Trigonal K2Ni2Si2O7 from first principles

The starting structure is that of K2Mg2Si2O7 (P-31m), with Mg replaced by Ni.

Method
VASP relaxed the atoms and the lattice in PBE+U, with PBE PAW potentials (O, Si, K_sv, Ni_pv), a 520 eV cutoff, Gaussian smearing of 0.05 eV, U = 6.2 eV on Ni d and 5×5×2 k-points along the computed cell's own vectors. r2SCAN was run once at that geometry, with no U, from the same starting spins. The spins are collinear and spin–orbit coupling is left out, so no moment has an orbital part. An atom's moment is the part within a sphere round it, so the atoms' moments needn't add up to the cell's. In a test, such moments on V to Ni lay typically 0.2 to 0.4 μB from measured ordered moments. In a test, a search of spin orders like the one below ended with antiparallel spins for three in four known antiferromagnets, and with parallel ones for seven in eight ferromagnets.

Computing times, on virtual CPUs of a shared server
Method | k-points | Work | Runs | Total CPU time
PBE+U (VASP) | 5×5×2 | 1 cell of 26 atoms, relaxed | 7 | 1.8 h
r2SCAN (VASP) | 5×5×2 | 1 cell of 26 atoms, fixed geometry | 1 | 47 min
A total includes any relaxation, mostly from another method's geometry, and further runs for band edges, spin states, other properties or references, whose cells and meshes can differ.

The PBE+U formation energy is against the pure elements, each relaxed by the same method but with no U on Ni. It includes the fitted corrections of Wang et al. (2021) that the Materials Project uses: −0.687 eV for each O and −2.541 eV for each Ni. In a test on known compounds, such values lay typically 0.05 eV per atom from measured enthalpies, and over 0.18 in one case of ten. It doesn't show whether the crystal is stable against other compounds.

Results
Net spin moment of the 26-atom cell: PBE+U gives 0.00 μB, r2SCAN gives 0.00 μB
Formation energy: PBE+U gives −2.348 eV/atom
Volume: PBE+U gives 11.55 Å³ per atom

In PBE+U the state given has antiparallel spins that cancel, and a gap at the computed k-points. Its spins started with sizes of 3 μB on Ni. The cell was doubled to hold this order. The crystal was first relaxed from a start with parallel spins, and two other patterns of signs were then tried at that geometry. The lower lay 2 meV per atom of Ni below the first state, so it was relaxed in its turn and is the one given. The first had parallel spins, with a net moment of 8.00 μB for this cell. So small a difference leaves the true order open. The relaxation kept the symmetry of the atoms and their starting spins. Any distortions of under 0.02 Å were then averaged out.

Structure
The crystal is trigonal (P-31m). Its 26-atom cell in extended XYZ format, in Å:
26
Lattice="5.1212 0 0 -2.5606 4.4351 0 0 0 13.227" pbc="T T T"
O 0 0 3.307
O 3.521 0 1.202
O 0.8 1.386 1.202
O -1.761 3.049 1.202
O 1.6 0 5.412
O 1.761 3.049 5.412
O -0.8 1.386 5.412
O 0 0 9.92
O 3.521 0 7.815
O 0.8 1.386 7.815
O -1.761 3.049 7.815
O 1.6 0 12.025
O 1.761 3.049 12.025
O -0.8 1.386 12.025
Si 0 0 5.02
Si 0 0 1.593
Si 0 0 11.634
Si 0 0 8.207
K 0 2.957 3.307
K 2.561 1.478 3.307
K 0 2.957 9.92
K 2.561 1.478 9.92
Ni 2.561 1.478 0
Ni 0 2.957 0
Ni 2.561 1.478 6.614
Ni 0 2.957 6.614

Spin moments in μB, in the same order of atoms:
PBE+U: 0.00 0.00 0.00 0.00 0.00 0.00 0.00 0.00 0.00 0.00 0.00 0.00 0.00 0.00 0.00 0.00 0.00 0.00 0.00 0.00 0.00 0.00 1.81 −1.81 −1.81 1.81
r2SCAN: 0.00 0.00 0.00 0.00 0.00 0.00 0.00 0.00 0.00 0.00 0.00 0.00 0.00 0.00 0.00 0.00 0.00 0.00 0.00 0.00 0.00 0.00 1.71 −1.71 −1.71 1.71